Crystal record: Zr3GaO (Cmcm)

The starting structure is a calculated one from the Alexandria database (agm002300285).

How was it computed?
We optimised the atoms and lattice with plane-wave r2SCAN in our DFT code, keeping the symmetry. We then ran the hybrid HSE06 (our DFT code) on the result. For comparison we relaxed it with PBEsol (our DFT code) and the machine-learned potential SevenNet-0.

Computing times, on virtual CPUs of a shared AMD EPYC server
Method | k-points | One run
r2SCAN (our DFT code) | 10×10×4 | 84 s on 1 CPU
r2SCAN (VASP) | 10×10×4 | not given
PBEsol (our DFT code) | 10×10×4 | 76 s on 1 CPU
r2SCAN (our DFT code, second run) | 10×10×4 | 57 s on 1 CPU
HSE06 (our DFT code) | 10×10×4 | 63 s on 12 CPUs
HISS (our DFT code) | 10×10×4 | 61 s on 12 CPUs
SevenNet-0 | n/a | under 1 s on 1 CPU
One run is the wall time to compute the 10-atom cell from scratch, at fixed geometry with those k-points, plus any analysis of its bands, orbitals and charges, which differs between methods.

HSE06 tends to make a metal's bands too wide and its moments too large, so a GGA is often nearer to measurement. The density of states is a broadened average over interpolated bands, and can be 20% or more from the value at the Fermi level itself.

What does the calculation predict?
Property | Method and value
Formation energy (eV/atom) | r2SCAN gives −1.513, PBEsol gives −1.465, SevenNet-0 gives −1.260
Volume per atom (Å³) | r2SCAN gives 16.95, PBEsol gives 16.52, SevenNet-0 gives 17.10
Bulk modulus (GPa) | PBEsol gives 156, SevenNet-0 gives 145
Density of states at E_F (states/eV per atom) | r2SCAN gives 0.47, HSE06 gives 0.39, PBEsol gives 0.51
Shear modulus (GPa) | PBEsol gives 77, SevenNet-0 gives 41
Debye temperature from elasticity (K) | PBEsol gives 426, SevenNet-0 gives 317
Highest phonon at Γ (cm⁻¹) | PBEsol gives 461, SevenNet-0 gives 404

It has no band gap in r2SCAN, and the states at the Fermi level are mainly Zr d. It has none in HSE06 or HISS either.

What is known of its stability?
At 0 K, PBEsol finds no imaginary vibration at the zone centre.

Where are the atoms?
The crystal is orthorhombic (Cmcm). Its primitive cell in extended XYZ format, in Å:
10
Lattice="1.7409 -5.5905 0 1.7409 5.5905 0 0 0 8.7083" pbc="T T T"
O 0 0 0
O 0 0 4.354
Ga 1.741 2.765 2.177
Ga 1.741 -2.765 6.531
Zr 1.741 -4.979 2.177
Zr 1.741 4.979 6.531
Zr 1.741 -1.475 0.434
Zr 1.741 1.475 8.275
Zr 1.741 1.475 4.788
Zr 1.741 -1.475 3.921